Relaxed structures: RuSi

Films of RuSi with (110) faces were cut to different thicknesses. Each has the bulk's composition, and bare surfaces. The in-plane lattice was held at the bulk's, and all atoms relaxed.

The (110) surface of RuSi (Pm-3m), 16.5 Å film, relaxed in PBEsol (GPAW):
16
Lattice="2.9145 0 0 0 4.1218 0 0 0 27.4262" pbc="T T F"
Si 1.457 0 6.446
Ru 0 2.061 6.589
Si 1.457 2.061 8.521
Ru 0 0 8.614
Si 1.457 0 10.617
Ru 0 2.061 10.64
Ru 0 0 12.693
Si 1.457 2.061 12.674
Ru 0 2.061 14.733
Si 1.457 0 14.752
Ru 0 0 16.786
Si 1.457 2.061 16.809
Ru 0 2.061 18.812
Si 1.457 0 18.905
Ru 0 0 20.837
Si 1.457 2.061 20.98
